Relaxed structures: YCuO2

Biaxial strain was applied to YCuO2 in the (0001) plane. Positive strain is tensile. The atoms and the rest of the lattice relaxed, so that the only stress is the imposed one.

YCuO2 (P63/mmc), -1.5% biaxial strain in the (0001) plane, relaxed in HSE06 (VASP):
{"group": "P6_3/mmc", "cell": {"a": 3.469, "c": 11.511}, "sites": [["Cu", "2c", "1/3", "2/3", 0.25], ["O", "4f", "1/3", "2/3", 0.0913], ["Y", "2a", 0, 0, 0]]}

YCuO2 (P63/mmc), -1.5% biaxial strain in the (0001) plane, relaxed in PBEsol (VASP):
{"group": "P6_3/mmc", "cell": {"a": 3.459, "c": 11.398}, "sites": [["Cu", "2c", "1/3", "2/3", 0.25], ["O", "4f", "1/3", "2/3", 0.0914], ["Y", "2a", 0, 0, 0]]}

YCuO2 (P63/mmc), -1.5% biaxial strain in the (0001) plane, relaxed in r2SCAN (VASP):
{"group": "P6_3/mmc", "cell": {"a": 3.478, "c": 11.479}, "sites": [["Cu", "2c", "1/3", "2/3", 0.25], ["O", "4f", "1/3", "2/3", 0.0916], ["Y", "2a", 0, 0, 0]]}

YCuO2 (P63/mmc), -3% biaxial strain in the (0001) plane, relaxed in HSE06 (VASP):
{"group": "P6_3/mmc", "cell": {"a": 3.417, "c": 11.618}, "sites": [["Cu", "2c", "1/3", "2/3", 0.25], ["O", "4f", "1/3", "2/3", 0.0926], ["Y", "2a", 0, 0, 0]]}

YCuO2 (P63/mmc), -3% biaxial strain in the (0001) plane, relaxed in PBEsol (VASP):
{"group": "P6_3/mmc", "cell": {"a": 3.406, "c": 11.512}, "sites": [["Cu", "2c", "1/3", "2/3", 0.25], ["O", "4f", "1/3", "2/3", 0.0928], ["Y", "2a", 0, 0, 0]]}

YCuO2 (P63/mmc), -3% biaxial strain in the (0001) plane, relaxed in r2SCAN (VASP):
{"group": "P6_3/mmc", "cell": {"a": 3.425, "c": 11.593}, "sites": [["Cu", "2c", "1/3", "2/3", 0.25], ["O", "4f", "1/3", "2/3", 0.093], ["Y", "2a", 0, 0, 0]]}

YCuO2 (P63/mmc), -4.5% biaxial strain in the (0001) plane, relaxed in HSE06 (VASP):
{"group": "P6_3/mmc", "cell": {"a": 3.364, "c": 11.726}, "sites": [["Cu", "2c", "1/3", "2/3", 0.25], ["O", "4f", "1/3", "2/3", 0.0939], ["Y", "2a", 0, 0, 0]]}

YCuO2 (P63/mmc), -4.5% biaxial strain in the (0001) plane, relaxed in PBEsol (VASP):
{"group": "P6_3/mmc", "cell": {"a": 3.354, "c": 11.628}, "sites": [["Cu", "2c", "1/3", "2/3", 0.25], ["O", "4f", "1/3", "2/3", 0.0942], ["Y", "2a", 0, 0, 0]]}

YCuO2 (P63/mmc), -4.5% biaxial strain in the (0001) plane, relaxed in r2SCAN (VASP):
{"group": "P6_3/mmc", "cell": {"a": 3.372, "c": 11.709}, "sites": [["Cu", "2c", "1/3", "2/3", 0.25], ["O", "4f", "1/3", "2/3", 0.0943], ["Y", "2a", 0, 0, 0]]}

YCuO2 (P63/mmc), -4.5% biaxial strain in the (0001) plane, other dimensions held, relaxed in HSE06 (VASP):
{"group": "P6_3/mmc", "cell": {"a": 3.364, "c": 11.408}, "sites": [["Cu", "2c", "1/3", "2/3", 0.25], ["O", "4f", "1/3", "2/3", 0.0926], ["Y", "2a", 0, 0, 0]]}

YCuO2 (P63/mmc), -4.5% biaxial strain in the (0001) plane, other dimensions held, relaxed in PBEsol (VASP):
{"group": "P6_3/mmc", "cell": {"a": 3.354, "c": 11.285}, "sites": [["Cu", "2c", "1/3", "2/3", 0.25], ["O", "4f", "1/3", "2/3", 0.0926], ["Y", "2a", 0, 0, 0]]}

YCuO2 (P63/mmc), -4.5% biaxial strain in the (0001) plane, other dimensions held, relaxed in r2SCAN (VASP):
{"group": "P6_3/mmc", "cell": {"a": 3.372, "c": 11.368}, "sites": [["Cu", "2c", "1/3", "2/3", 0.25], ["O", "4f", "1/3", "2/3", 0.0928], ["Y", "2a", 0, 0, 0]]}
